Crystal record: Ga4TeSe2S (Pm)

Ga4TeSe2S was built from In4TeSe2S (Pm; itself made from InSe by substitution) by replacing In by Ga.

The geometry is from r2SCAN+D3(BJ) (VASP, 450 eV cutoff) under symmetry constraints. Single-point runs followed with the hybrid HSE06+D3(BJ) (VASP). Values from rev-vdW-DF2 (VASP) follow a separate relaxation.

Computing times, on virtual CPUs of a shared Intel Xeon server
Method | k-points | One run
r2SCAN+D3(BJ) (VASP) | 4×7×3 | not given
r2SCAN+D3(BJ) (GPAW) | 4×7×3 | 2.4 min on 4 CPUs
rev-vdW-DF2 (VASP) | 4×7×3 | not given
r2SCAN (GPAW) | 4×7×3 | 3.1 min on 2 CPUs
HLE17 (VASP) | 4×7×3 | not given
r2SCANh (VASP) | 2×4×2 | not given
HSE06+D3(BJ) (VASP) | 3×4×2 | not given
One run is the wall time to compute the 8-atom cell from scratch, at fixed geometry with those k-points, plus any analysis of its bands, orbitals and charges, which differs between methods. Semilocal runs correct the energies, forces and stresses of HSE06+D3(BJ) (VASP) for a coarse k-mesh, and a single run's time leaves them out.

Spin-orbit coupling is left out of the properties listed below, though the crystal holds Te. The formation energy's elemental references include the S8 molecule. The HSE06+D3(BJ) k-mesh is coarse, which can put its gap about 0.05 eV off.

The crystal is monoclinic (Pm). Its primitive cell in POSCAR format:
Ga4TeSe2S
1.0
6.5402 0 -0.0031
0 3.7975 0
-2.1835 0 8.2061
S Se Ga Te
1 2 4 1
Direct
0.8118 0 0.4359
0.6267 0 0.8784
0.1273 0.5 0.8812
0.093 0 0.3148
0.0063 0 0.0196
0.6153 0.5 0.3157
0.5091 0.5 0.0191
0.3258 0.5 0.4815

Band gap (eV): r2SCAN+D3(BJ) gives 1.22, HSE06+D3(BJ) gives 1.63, rev-vdW-DF2 gives 0.62
Formation energy (eV/atom): r2SCAN+D3(BJ) gives −0.627, rev-vdW-DF2 gives −0.528
Volume per atom (Å³): r2SCAN+D3(BJ) gives 25.47, rev-vdW-DF2 gives 25.85
Bulk modulus (GPa): r2SCAN+D3(BJ) gives 27, rev-vdW-DF2 gives 28
Harmonic-mean electron mass (m_e): r2SCAN+D3(BJ) gives 0.253, HSE06+D3(BJ) gives 0.256, rev-vdW-DF2 gives 0.143

In r2SCAN+D3(BJ) the gap is direct.

At 0 K, rev-vdW-DF2 finds no imaginary vibration at the zone centre.